Crystal record: Ta2Nb3Hg (Cmmm)

Ta2Nb3Hg was modelled from Nb5Au (Cmmm) by replacing 40% of the Nb by Ta in an ordered pattern, then replacing Au by Hg.

How was it computed?
The geometry is from r2SCAN (our DFT code, 500 eV cutoff) under symmetry constraints. Values from the hybrid HSE06 (our DFT code) and PBEsol (our DFT code) follow a separate relaxation.

Computing times, on virtual CPUs of a shared AMD EPYC server
Method | k-points | One run
r2SCAN (our DFT code) | 9×9×11 | 61 s on 1 CPU
r2SCAN (VASP) | 9×9×11 | not given
PBEsol (our DFT code) | 9×9×11 | 45 s on 1 CPU
OFR2 (VASP) | 9×9×11 | not given
r2SCAN+rVV10 (our DFT code) | 9×9×11 | 49 s on 1 CPU
HSE06 (our DFT code) | 7×7×9 | 44 s on 6 CPUs
PBEsol+DMFT (w2dynamics) | 10×8×8 | not given
One run is the wall time to compute the 6-atom cell from scratch, at fixed geometry with those k-points, plus any analysis of its bands, orbitals and charges, which differs between methods. DMFT's k-points and times are for primitive cells, which can have fewer atoms, and one run covers its bands and all the iterations of its loop.

HSE06 tends to make a metal's bands too wide and its moments too large, so a GGA is often nearer to measurement. The density of states is a broadened average over interpolated bands, and can be 20% or more from the value at the Fermi level itself.

Where are the atoms?
The crystal is orthorhombic (Cmmm). Its primitive cell in POSCAR format:
Ta2Nb3Hg
1.0
2.335 -6.7915 0
2.335 6.7915 0
0 0 3.45
Nb Ta Hg
3 2 1
Direct
0 0 0
0.6733 0.3267 0
0.3267 0.6733 0
0.836 0.164 0.5
0.164 0.836 0.5
0.5 0.5 0.5

What does the calculation predict?
Formation energy (eV/atom): r2SCAN gives 0.083, HSE06 gives 0.070, PBEsol gives 0.055
Volume per atom (Å³): r2SCAN gives 18.24, HSE06 gives 18.13, PBEsol gives 17.79
Bulk modulus (GPa): r2SCAN gives 177, HSE06 gives 177, PBEsol gives 186
Density of states at E_F (states/eV per atom): r2SCAN gives 0.94, HSE06 gives 0.80, PBEsol gives 0.93
Shear modulus (GPa): r2SCAN gives 56, HSE06 gives 52, PBEsol gives 64
Debye temperature from elasticity (K): r2SCAN gives 266, HSE06 gives 256, PBEsol gives 283

It has no band gap in r2SCAN, and the states at the Fermi level are mainly Nb d and Ta d. It has none in HSE06 either. Dynamical mean-field theory (PBEsol+DMFT in w2dynamics; U = 3 eV and J = 0.48 eV on Nb d) describes the paramagnet at 600 K. Such results depend on U and J. The paramagnet is a Fermi liquid. It has a mass enhancement of 1.1 and no large unscreened d moment.

What is known of its stability?
At 0 K, PBEsol finds no imaginary vibration at the zone centre. In r2SCAN it is unstable against its elements.